Crystal record: PdO2F2 (P-1)

The starting structure is a calculated one from the Alexandria database (agm005850538).

Method
The geometry is from HSE06+D3 (VASP, 520 eV cutoff) under symmetry constraints. Single-point runs followed with G0W0@r2SCAN (VASP). Values from r2SCAN+D3(BJ) (VASP) follow a separate relaxation.

Computing times, on virtual CPUs of a shared Intel Xeon server
Method | k-points | One run
HSE06+D3 (VASP) | 4×3×3 | not given
r2SCAN+D3(BJ) (VASP) | 6×5×5 | not given
mBJ (VASP) | 6×5×5 | not given
MS1 (VASP) | 6×5×5 | not given
DD-RSH-CAM (VASP) | 3×3×3 | not given
G0W0@r2SCAN (VASP) | 3×3×3 | not given
evGW0@PBEsol (VASP) | 3×3×2 | not given
PBEsol+DMFT (w2dynamics) | 8×8×6 | 8.7 min on 8 CPUs
One run is the wall time to compute the 10-atom cell from scratch, at fixed geometry with those k-points, plus any analysis of its bands, orbitals and charges, which differs between methods. One run of DD-RSH-CAM (VASP) leaves out the run for its permittivity. Semilocal runs correct the energies, forces and stresses of HSE06+D3 (VASP) for a coarse k-mesh, and a single run's time leaves them out. DMFT's k-points and times are for primitive cells, which can have fewer atoms, and one run covers its bands and all the iterations of its loop.

The G0W0@r2SCAN k-mesh misses a band edge, which was reached by a step of 0.16 eV along the r2SCAN+D3(BJ) bands. HSE06+D3 (VASP): In tests on layered crystals, this functional mostly had a layer's own lattice within 1%, but put the layers 2 to 3% too far apart. The HSE06+D3 k-mesh is coarse, which can put its gap about 0.05 eV off.

Properties
Property | HSE06+D3 | G0W0@r2SCAN | r2SCAN+D3(BJ)
Band gap (eV) | 2.33 | 2.64 | 1.15
Formation energy (eV/atom) | n/a | n/a | −0.865
Volume per atom (Å³) | 12.83 | n/a | 12.38
Harmonic-mean electron mass (m_e) | n/a | n/a | 2.125

In HSE06+D3 the valence edge is mainly O p and Pd d. The self-consistent evGW0@PBEsol in the program VASP gives a band gap of 2.81 eV. Local-orbital LDA in the program SIESTA disagrees on the formation energy, giving −1.195 eV/atom. Dynamical mean-field theory (PBEsol+DMFT in w2dynamics; U = 5.2 eV and J = 0.7 eV on Pd d; a static U of 12 eV on F p and 8 eV on O p) describes the paramagnet at 600 K. Such results depend on U and J, and a gap is typically 0.6 eV off. The paramagnet is an insulator, whose states are 41% Pd d just below the gap and 51% just above. It has a gap of about 1.5 eV and no large unscreened d moment.

Stability
At 0 K, local-orbital LDA in the program SIESTA finds no imaginary vibration at the zone centre.

Structure
The crystal is triclinic (P-1). Its primitive cell in extended XYZ format, in Å:
10
Lattice="4.8559 0.0051 -0.0139 1.8802 5.0382 -0.0158 0.2605 2.058 5.2407" pbc="T T T"
O 2.306 4.658 2.987
O 4.691 2.443 2.224
O 3.166 5.235 2.226
O 3.831 1.866 2.985
F 1.343 2.001 4.536
F 5.654 5.1 0.675
F 2.033 2.465 0.703
F 4.964 4.636 4.509
Pd 0.474 1.264 0.82
Pd 6.523 5.838 4.391